Relaxed structures: MgI2

Sheets with different numbers of (0001) layers were taken from layered MgI2, stacked as in the bulk. Each sheet stands free in vacuum, and its atoms and in-plane lattice relaxed.

MgI2 (R-3m), relaxed in HSE06+D3 (VASP):
{"group": "R-3m", "cell": {"a": 4.154, "c": 42.571}, "sites": [["I", "6c", 0, 0, 0.1277], ["I", "6c", 0, 0, 0.2944], ["Mg", "3a", 0, 0, 0], ["Mg", "3b", 0, 0, 0.5]]}

MgI2 (R-3m), relaxed in rVV10 (our DFT code):
{"group": "R-3m", "cell": {"a": 4.195, "c": 40.975}, "sites": [["I", "6c", 0, 0, 0.1254], ["I", "6c", 0, 0, 0.2921], ["Mg", "3a", 0, 0, 0], ["Mg", "3b", 0, 0, 0.5]]}

MgI2 (R-3m), relaxed in r2SCAN+rVV10 (VASP):
{"group": "R-3m", "cell": {"a": 4.155, "c": 41.418}, "sites": [["I", "6c", 0, 0, 0.1264], ["I", "6c", 0, 0, 0.2931], ["Mg", "3a", 0, 0, 0], ["Mg", "3b", 0, 0, 0.5]]}

MgI2 (R-3m), relaxed in LDA (CP2K):
{"group": "R-3m", "cell": {"a": 4.127, "c": 39.906}, "sites": [["I", "6c", 0, 0, 0.1248], ["I", "6c", 0, 0, 0.2914], ["Mg", "3a", 0, 0, 0], ["Mg", "3b", 0, 0, 0.5]]}

A sheet of MgI2 (R-3m), 1 layer, relaxed in HSE06+D3 (VASP):
3
Lattice="4.157 0 0 -2.0785 3.6 0 0 0 16.3794" pbc="T T F"
I 2.078 1.2 6.528
Mg 0 0 8.19
I 0 2.4 9.852

A sheet of MgI2 (R-3m), 1 layer, relaxed in rVV10 (our DFT code):
3
Lattice="4.1916 0 0 -2.0958 3.63 0 0 0 16.3794" pbc="T T F"
I 2.096 1.21 6.497
Mg 0 0 8.19
I 0 2.42 9.882

A sheet of MgI2 (R-3m), 1 layer, relaxed in r2SCAN+D3(BJ) (our DFT code):
3
Lattice="4.1596 0 0 -2.0798 3.6023 0 0 0 16.3794" pbc="T T F"
I 2.08 1.201 6.52
Mg 0 0 8.19
I 0 2.402 9.86

A sheet of MgI2 (R-3m), 1 layer, relaxed in r2SCAN+rVV10 (VASP):
3
Lattice="4.1551 0 0 -2.0775 3.5984 0 0 0 16.3794" pbc="T T F"
I 2.078 1.199 6.521
Mg 0 0 8.19
I 0 2.399 9.859

A sheet of MgI2 (R-3m), 1 layer, relaxed in LDA (CP2K):
3
Lattice="4.1183 0 0 -2.0591 3.5665 0 0 0 16.3794" pbc="T T F"
I 2.059 1.189 6.514
Mg 0 0 8.19
I 0 2.378 9.866

A sheet of MgI2 (R-3m), 2 layers, relaxed in HSE06+D3 (VASP):
6
Lattice="4.1549 0 0 -2.0774 3.5982 0 0 0 23.2079" pbc="T T F"
I 2.077 1.199 6.433
Mg 0 0 8.092
I 0 2.399 9.747
I 0 0 13.461
Mg 2.077 1.199 15.116
I 0 2.399 16.775

A sheet of MgI2 (R-3m), 2 layers, relaxed in rVV10 (our DFT code):
6
Lattice="4.1923 0 0 -2.0961 3.6306 0 0 0 23.2079" pbc="T T F"
I 2.096 1.21 6.485
Mg 0 0 8.176
I 0 2.42 9.869
I 0 0 13.34
Mg 2.096 1.21 15.032
I 0 2.42 16.724

A sheet of MgI2 (R-3m), 2 layers, relaxed in r2SCAN+D3(BJ) (our DFT code):
6
Lattice="4.157 0 0 -2.0785 3.6001 0 0 0 23.2079" pbc="T T F"
I 2.079 1.2 6.479
Mg 0 0 8.148
I 0 2.4 9.815
I 0 0 13.393
Mg 2.079 1.2 15.06
I 0 2.4 16.729

A sheet of MgI2 (R-3m), 2 layers, relaxed in r2SCAN+rVV10 (VASP):
6
Lattice="4.1539 0 0 -2.0769 3.5974 0 0 0 23.2079" pbc="T T F"
I 2.077 1.199 6.463
Mg 0 0 8.131
I 0 2.398 9.802
I 0 0 13.407
Mg 2.077 1.199 15.077
I 0 2.398 16.745

A sheet of MgI2 (R-3m), 2 layers, relaxed in LDA (CP2K):
6
Lattice="4.1294 0 0 -2.0647 3.5761 0 0 0 23.2079" pbc="T T F"
I 2.065 1.192 6.672
Mg 0 0 8.342
I 0 2.384 10.007
I 0 0 13.203
Mg 2.065 1.192 14.865
I 0 2.384 16.536

A sheet of MgI2 (R-3m), 3 layers, relaxed in HSE06+D3 (VASP):
9
Lattice="4.155 0 0 -2.0775 3.5984 0 0 0 30.0372" pbc="T T F"
I 2.078 1.199 6.235
Mg 0 0 7.897
I 0 2.399 9.556
I 0 0 13.361
Mg 2.078 1.199 15.019
I 0 2.399 16.676
I 0 0 20.481
Mg 0 2.399 22.14
I 2.078 1.199 23.802

A sheet of MgI2 (R-3m), 3 layers, relaxed in rVV10 (our DFT code):
9
Lattice="4.193 0 0 -2.0965 3.6312 0 0 0 30.0372" pbc="T T F"
I 2.096 1.21 6.479
Mg 0 0 8.17
I 0 2.421 9.863
I 0 0 13.328
Mg 2.096 1.21 15.019
I 0 2.421 16.709
I 0 0 20.174
Mg 0 2.421 21.867
I 2.096 1.21 23.558

A sheet of MgI2 (R-3m), 3 layers, relaxed in r2SCAN+D3(BJ) (our DFT code):
9
Lattice="4.1571 0 0 -2.0786 3.6002 0 0 0 30.0372" pbc="T T F"
I 2.079 1.2 6.47
Mg 0 0 8.139
I 0 2.4 9.805
I 0 0 13.355
Mg 2.079 1.2 15.019
I 0 2.4 16.682
I 0 0 20.233
Mg 0 2.4 21.899
I 2.079 1.2 23.567

A sheet of MgI2 (R-3m), 3 layers, relaxed in r2SCAN+rVV10 (VASP):
9
Lattice="4.1539 0 0 -2.0769 3.5973 0 0 0 30.0372" pbc="T T F"
I 2.077 1.199 6.417
Mg 0 0 8.086
I 0 2.398 9.756
I 0 0 13.35
Mg 2.077 1.199 15.019
I 0 2.398 16.687
I 0 0 20.281
Mg 0 2.398 21.952
I 2.077 1.199 23.62
